Relaxed structures: Li2GaSb

Superlattices of Li2GaSb and Li2BSb were built with (111) interfaces. Each has n planes of Ga and then n of B, and n was varied. Indices refer to the conventional cell of the ordered crystal (Fm-3m). Each stands free: its atoms and lattice relaxed, so the two kinds of layer share one in-plane lattice. The two pure crystals are given unstrained, in the same structure.

Li2GaSb (Fm-3m), unstable to distortion according to a learned potential, relaxed in PBE:
{"group": "Fm-3m", "cell": {"a": 6.75}, "sites": [["Ga", "4a", 0, 0, 0], ["Li", "8c", 0.25, 0.25, 0.25], ["Sb", "4b", 0, 0, 0.5]]}

Li4GaBSb2 (R-3m), 2 + 2 superlattice, unstable to distortion according to a learned potential, relaxed in PBE:
{"group": "R-3m", "cell": {"a": 4.615, "c": 44.974}, "sites": [["B", "6c", 0, 0, 0.1281], ["Ga", "6c", 0, 0, 0.3768], ["Li", "6c", 0, 0, 0.0698], ["Li", "6c", 0, 0, 0.1855], ["Li", "6c", 0, 0, 0.3118], ["Li", "6c", 0, 0, 0.4406], ["Sb", "3a", 0, 0, 0], ["Sb", "3b", 0, 0, 0.5], ["Sb", "6c", 0, 0, 0.2471]]}
